Relaxed structures: CdZn3S4

In CdZn3S4, every Zn atom was replaced by Mg, Cu or Hg. Each began in the structure of CdZn3S4, and the atoms and the lattice relaxed within its symmetry.

CdCu3S4 (P3m1), relaxed in PBE (VASP):
{"group": "P3m1", "cell": {"a": 3.774, "c": 12.703}, "sites": [["Cd", "1a", 0, 0, 0.9891], ["Cu", "1a", 0, 0, 0.5005], ["Cu", "1b", "1/3", "2/3", 0.7371], ["Cu", "1c", "2/3", "1/3", 0.2654], ["S", "1a", 0, 0, 0.3231], ["S", "1a", 0, 0, 0.7914], ["S", "1b", "1/3", "2/3", 0.556], ["S", "1c", "2/3", "1/3", 0.0874]]}
